Computed properties of Ta2NbMoC3 (R3m)

The starting structure is that of Nb4C3 (R3m), with 1/2 of the Nb replaced by Ta and 1/4 of the Nb replaced by Mo in one ordered arrangement.

Our DFT code relaxed the cell in r2SCAN, with our DFT code's soft PAW datasets, plane waves to 500 eV, Gaussian smearing of 0.1 eV. A copy was also relaxed with PBEsol (our DFT code) and the machine-learned potential PET-MAD-S 1.6.

Computing times, on virtual CPUs of a shared AMD EPYC server
Method | k-points | One run
r2SCAN (our DFT code) | 13×13×13 | 2.1 min on 1 CPU
r2SCAN (VASP) | 13×13×13 | not given
PBEsol (our DFT code) | 13×13×13 | 77 s on 1 CPU
r2SCAN-L (VASP) | 13×13×13 | not given
r2SCAN+rVV10 (our DFT code) | 13×13×13 | 85 s on 1 CPU
HSE06 (our DFT code) | 12×12×12 | 74 s on 16 CPUs
HISS (our DFT code) | 12×12×12 | 64 s on 16 CPUs
PET-MAD-S 1.6 | n/a | under 1 s on 1 CPU
One run is the wall time to compute the 7-atom cell from scratch, at fixed geometry with those k-points, plus any analysis of its bands, orbitals and charges, which differs between methods.

The formation energy's elemental references include diamond-cubic C. The density of states is a broadened average over interpolated bands, and can be 20% or more from the value at the Fermi level itself.

The crystal is trigonal (R3m). Its primitive cell in extended XYZ format, in Å:
7
Lattice="-3.0991 0 0 1.5496 -2.6839 0 1.5496 0.8946 10.1559" pbc="T T T"
C -1.55 -0.895 5.017
C 0 0 0.089
C 0 -1.789 7.621
Nb 0 -1.789 3.753
Mo 1.55 -0.895 8.924
Ta -1.55 -0.895 1.287
Ta 0 0 6.265

Property | r2SCAN | PBEsol | PET-MAD-S 1.6
Formation energy (eV/atom) | −0.485 | −0.453 | −0.489
Volume per atom (Å³) | 12.07 | 11.86 | 12.01
Bulk modulus (GPa) | n/a | 297 | 248
Density of states at E_F (states/eV per atom) | 0.43 | 0.44 | n/a
Shear modulus (GPa) | n/a | 154 | 122
Debye temperature from elasticity (K) | n/a | 527 | 471
Highest phonon at Γ (cm⁻¹) | n/a | 689 | 652

It has no band gap in r2SCAN, and the states at the Fermi level are mainly Ta d, Mo d and Nb d. It has none in HSE06 or HISS either.

At 0 K, PBEsol finds no imaginary vibration at the zone centre.